Relaxed structures: B2NP

In B2NP, every P atom was replaced by As or Sb. Each began in the structure of B2NP, and the atoms and the lattice relaxed within its symmetry.

B2NAs (P-6m2), unstable to distortion according to a learned potential, relaxed in rev-vdW-DF2 (Quantum ESPRESSO):
{"group": "P-6m2", "cell": {"a": 3.043, "c": 6.726}, "sites": [["As", "1d", "1/3", "2/3", 0.5], ["B", "1a", 0, 0, 0], ["B", "1b", 0, 0, 0.5], ["N", "1e", "2/3", "1/3", 0]]}

B2NSb (P-6m2), unstable to distortion according to a learned potential, relaxed in rev-vdW-DF2 (Quantum ESPRESSO):
{"group": "P-6m2", "cell": {"a": 3.344, "c": 6.426}, "sites": [["B", "1a", 0, 0, 0], ["B", "1b", 0, 0, 0.5], ["N", "1e", "2/3", "1/3", 0], ["Sb", "1d", "1/3", "2/3", 0.5]]}

B2NAs (P-6m2), held on the lattice of B2NP, relaxed in rev-vdW-DF2 (Quantum ESPRESSO):
{"group": "P-6m2", "cell": {"a": 2.922, "c": 6.661}, "sites": [["As", "1d", "1/3", "2/3", 0.5], ["B", "1a", 0, 0, 0], ["B", "1b", 0, 0, 0.5], ["N", "1e", "2/3", "1/3", 0]]}
